Computed properties of InB7N7P (Imm2)

InB7N7P was built from AlB7N7P (Imm2; itself made from BN by substitution) by replacing Al by In.

Method
VASP relaxed the cell in PBE+D3(BJ), with PBE PAW potentials (B, N, P, In_d), a 520 eV cutoff, Gaussian smearing of 0.1 eV.

Computing times, on virtual CPUs of a shared server
Method | k-points | One run
PBE+D3(BJ) (VASP) | 11×11×11 | 3.5 min on 8 CPUs
One run is the wall time to compute the 16-atom cell from scratch, at fixed geometry with those k-points, plus any analysis of its bands, orbitals and charges, which differs between methods.

A machine-learned potential finds that this structure, once disturbed, distorts and gains at least 863 meV per atom. The density of states is a broadened average over interpolated bands, and can be 20% or more from the value at the Fermi level itself. The formation energy's elemental references include orthorhombic P.

Structure
The crystal is orthorhombic (Imm2). Its primitive cell in extended XYZ format, in Å:
16
Lattice="-2.6606 0 0 0 0 -4.8429 1.3303 -13.5262 -2.4214" pbc="T T T"
B -1.33 -3.473 -2.244
B 0 -3.466 -4.671
B -1.33 0 -1.884
B -1.33 -10.06 -2.249
B 0 -6.763 -3.135
B 0 -10.053 -4.665
B -1.33 -6.763 -5.556
N 0 -3.473 -3.039
N -1.33 -3.476 -5.465
N 0 0 -1.287
N 0 -10.05 -3.043
N -1.33 -6.763 -3.929
N -1.33 -10.053 -5.461
N 0 -6.763 -1.507
In 0 0 -3.351
P -1.33 0 -0.172

Stability
In PBE+D3(BJ) it is unstable against its elements.

Properties
Property | PBE+D3(BJ)
Formation energy (eV/atom) | 0.097
Volume per atom (Å³) | 10.89
Density of states within 0.4 eV of E_F (states/eV per atom) | 0.08

It has no band gap in PBE+D3(BJ). Local-orbital LDA in the program CP2K disagrees on the formation energy, giving −0.129 eV/atom. The tight-binding model GFN1-xTB has no result, as its cell changes shape by over a third as it relaxes.